Relaxed structures: RbCu3SSe

In RbCu3SSe, every S atom was replaced by O or Te. Each began in the structure of RbCu3SSe, and the atoms and the lattice relaxed within its symmetry.

RbCu3SSe (P3m1), relaxed in HSE06 (our DFT code):
{"group": "P3m1", "cell": {"a": 5.435, "c": 6.526}, "sites": [["Cu", "3d", 0.331, 0.1655, 0.4895], ["Rb", "1b", "1/3", "2/3", 0.0112], ["S", "1a", 0, 0, 0.2565], ["Se", "1c", "2/3", "1/3", 0.7441]]}

RbCu3SSe (P3m1), relaxed in rev-vdW-DF2 (VASP):
{"group": "P3m1", "cell": {"a": 5.309, "c": 6.27}, "sites": [["Cu", "3d", 0.3324, 0.1662, 0.4881], ["Rb", "1b", "1/3", "2/3", 0.014], ["S", "1a", 0, 0, 0.2397], ["Se", "1c", "2/3", "1/3", 0.7622]]}

RbCu3SSe (P3m1), relaxed in rSCAN (GPAW):
{"group": "P3m1", "cell": {"a": 5.243, "c": 6.502}, "sites": [["Cu", "3d", 0.3329, 0.1664, 0.4883], ["Rb", "1b", "1/3", "2/3", 0.0145], ["S", "1a", 0, 0, 0.2486], ["Se", "1c", "2/3", "1/3", 0.7523]]}

RbCu3SSe (P3m1), relaxed in mBEEF (VASP):
{"group": "P3m1", "cell": {"a": 5.271, "c": 6.801}, "sites": [["Cu", "3d", 0.3342, 0.1671, 0.4862], ["Rb", "1b", "1/3", "2/3", 0.024], ["S", "1a", 0, 0, 0.2582], ["Se", "1c", "2/3", "1/3", 0.7395]]}

RbCu3SSe (P3m1), relaxed in WC (SIESTA):
{"group": "P3m1", "cell": {"a": 5.19, "c": 6.219}, "sites": [["Cu", "3d", 0.3333, 0.1667, 0.487], ["Rb", "1b", "1/3", "2/3", 0.0149], ["S", "1a", 0, 0, 0.2326], ["Se", "1c", "2/3", "1/3", 0.7718]]}

RbCu3OSe (P3m1), relaxed in PBEsol (our DFT code):
{"group": "P3m1", "cell": {"a": 5.101, "c": 6.01}, "sites": [["Cu", "3d", 0.3268, 0.1634, 0.4705], ["O", "1a", 0, 0, 0.2733], ["Rb", "1b", "1/3", "2/3", 0.0451], ["Se", "1c", "2/3", "1/3", 0.7505]]}

RbCu3OSe (P3m1), relaxed in r2SCAN (our DFT code):
{"group": "P3m1", "cell": {"a": 5.127, "c": 6.092}, "sites": [["Cu", "3d", 0.3271, 0.1636, 0.4699], ["O", "1a", 0, 0, 0.2764], ["Rb", "1b", "1/3", "2/3", 0.0467], ["Se", "1c", "2/3", "1/3", 0.7474]]}

RbCu3OSe (P3m1), relaxed in rev-vdW-DF2 (VASP):
{"group": "P3m1", "cell": {"a": 5.193, "c": 5.879}, "sites": [["Cu", "3d", 0.3262, 0.1631, 0.4705], ["O", "1a", 0, 0, 0.2678], ["Rb", "1b", "1/3", "2/3", 0.0427], ["Se", "1c", "2/3", "1/3", 0.7583]]}

RbCu3TeSe (P3m1), relaxed in PBEsol (our DFT code):
{"group": "P3m1", "cell": {"a": 5.241, "c": 7.14}, "sites": [["Cu", "3d", 0.3333, 0.1666, 0.5095], ["Rb", "1b", "1/3", "2/3", 0.9627], ["Se", "1c", "2/3", "1/3", 0.7503], ["Te", "1a", 0, 0, 0.2389]]}

RbCu3TeSe (P3m1), relaxed in r2SCAN (our DFT code):
{"group": "P3m1", "cell": {"a": 5.273, "c": 7.331}, "sites": [["Cu", "3d", 0.3325, 0.1663, 0.5094], ["Rb", "1b", "1/3", "2/3", 0.9634], ["Se", "1c", "2/3", "1/3", 0.7444], ["Te", "1a", 0, 0, 0.2442]]}

RbCu3TeSe (P3m1), relaxed in rev-vdW-DF2 (VASP):
{"group": "P3m1", "cell": {"a": 5.346, "c": 7.009}, "sites": [["Cu", "3d", 0.3335, 0.1668, 0.5096], ["Rb", "1b", "1/3", "2/3", 0.9623], ["Se", "1c", "2/3", "1/3", 0.757], ["Te", "1a", 0, 0, 0.2324]]}

RbCu3TeSe (P3m1), relaxed in rSCAN (GPAW):
{"group": "P3m1", "cell": {"a": 5.282, "c": 7.248}, "sites": [["Cu", "3d", 0.333, 0.1665, 0.5092], ["Rb", "1b", "1/3", "2/3", 0.9632], ["Se", "1c", "2/3", "1/3", 0.7473], ["Te", "1a", 0, 0, 0.2423]]}

RbCu3TeSe (P3m1), relaxed in WC (SIESTA):
{"group": "P3m1", "cell": {"a": 5.185, "c": 7.088}, "sites": [["Cu", "3d", 0.3329, 0.1665, 0.51], ["Rb", "1b", "1/3", "2/3", 0.9604], ["Se", "1c", "2/3", "1/3", 0.7614], ["Te", "1a", 0, 0, 0.2286]]}
